Relaxed structures: V2Pt3Zn

In V2Pt3Zn, every Pt atom was replaced by Pd or Au. Each began in the structure of V2Pt3Zn, and the atoms and the lattice relaxed within its symmetry.

V2Pt3Zn (P4/mmm), relaxed in SOGGA11 (VASP):
{"group": "P4/mmm", "cell": {"a": 2.75, "c": 11.499}, "sites": [["Pt", "1c", 0.5, 0.5, 0], ["Pt", "2h", 0.5, 0.5, 0.3298], ["V", "2g", 0, 0, 0.1688], ["Zn", "1b", 0, 0, 0.5]]}

V2Pd3Zn (P4/mmm), relaxed in PBEsol (VASP):
{"group": "P4/mmm", "cell": {"a": 2.702, "c": 11.225}, "sites": [["Pd", "1c", 0.5, 0.5, 0], ["Pd", "2h", 0.5, 0.5, 0.3345], ["V", "2g", 0, 0, 0.1699], ["Zn", "1b", 0, 0, 0.5]]}

V2Pd3Zn (P4/mmm), relaxed in SOGGA11 (VASP):
{"group": "P4/mmm", "cell": {"a": 2.759, "c": 11.475}, "sites": [["Pd", "1c", 0.5, 0.5, 0], ["Pd", "2h", 0.5, 0.5, 0.332], ["V", "2g", 0, 0, 0.169], ["Zn", "1b", 0, 0, 0.5]]}

V2Au3Zn (P4/mmm), not the ground state, relaxed in PBEsol (VASP) (doubtful):
{"group": "P4/mmm", "cell": {"a": 2.806, "c": 11.496}, "sites": [["Au", "1c", 0.5, 0.5, 0], ["Au", "2h", 0.5, 0.5, 0.3318], ["V", "2g", 0, 0, 0.1679], ["Zn", "1b", 0, 0, 0.5]]}

V2Au3Zn (P4/mmm), not the ground state, relaxed in SOGGA11 (VASP) (doubtful):
{"group": "P4/mmm", "cell": {"a": 2.849, "c": 11.686}, "sites": [["Au", "1c", 0.5, 0.5, 0], ["Au", "2h", 0.5, 0.5, 0.3303], ["V", "2g", 0, 0, 0.1671], ["Zn", "1b", 0, 0, 0.5]]}

V2Au3Zn (P4/mmm), held on the lattice of V2Pt3Zn, relaxed in r2SCAN (VASP):
{"group": "P4/mmm", "cell": {"a": 2.73, "c": 11.356}, "sites": [["Au", "1c", 0.5, 0.5, 0], ["Au", "2h", 0.5, 0.5, 0.335], ["V", "2g", 0, 0, 0.169], ["Zn", "1b", 0, 0, 0.5]]}

V2Au3Zn (P4/mmm), held on the lattice of V2Pt3Zn, relaxed in PBEsol (VASP):
{"group": "P4/mmm", "cell": {"a": 2.713, "c": 11.301}, "sites": [["Au", "1c", 0.5, 0.5, 0], ["Au", "2h", 0.5, 0.5, 0.334], ["V", "2g", 0, 0, 0.1688], ["Zn", "1b", 0, 0, 0.5]]}

V2Au3Zn (P4/mmm), held on the lattice of V2Pt3Zn, relaxed in SOGGA11 (VASP):
{"group": "P4/mmm", "cell": {"a": 2.75, "c": 11.499}, "sites": [["Au", "1c", 0.5, 0.5, 0], ["Au", "2h", 0.5, 0.5, 0.3333], ["V", "2g", 0, 0, 0.1683], ["Zn", "1b", 0, 0, 0.5]]}
